Relaxed structures: MoSSe

One point defect at a time was put into MoSSe: S vacancy; Mo vacancy (next to 6 S). The perfect cell has 24 atoms. Its lattice was held, and the atoms relaxed.

A neutral S vacancy in MoSSe (P-6m2), 24-atom cell, relaxed in PBE+D3(BJ) (VASP):
{"group": "P3m1", "cell": {"a": 6.421, "c": 12.398}, "sites": [["Mo", "1a", 0, 0, 0.5001], ["Mo", "1b", "1/3", "2/3", 0.9994], ["Mo", "3d", 0.0031, 0.5015, 0.5009], ["Mo", "3d", 0.3335, 0.1668, 0.9991], ["S", "1b", "1/3", "2/3", 0.379], ["S", "3d", 0.3305, 0.1653, 0.6246], ["S", "3d", 0.3397, 0.1698, 0.3763], ["Se", "1a", 0, 0, 0.1363], ["Se", "1a", 0, 0, 0.8622], ["Se", "3d", 0.0006, 0.5003, 0.862], ["Se", "3d", 0.5, 0.0001, 0.1365]]}

A neutral Mo vacancy (next to 6 S) in MoSSe (P-6m2), 24-atom cell, spin-polarized, relaxed in PBE+D3(BJ) (VASP):
{"group": "P-6m2", "cell": {"a": 6.421, "c": 12.398}, "sites": [["Mo", "1c", "1/3", "2/3", 0], ["Mo", "3j", 0.3332, 0.1666, 0], ["Mo", "3k", 0.5041, 0.0082, 0.5], ["S", "2h", "1/3", "2/3", 0.3772], ["S", "6n", 0.339, 0.1695, 0.3765], ["Se", "2g", 0, 0, 0.1373], ["Se", "6n", 0, 0.5, 0.1374]]}
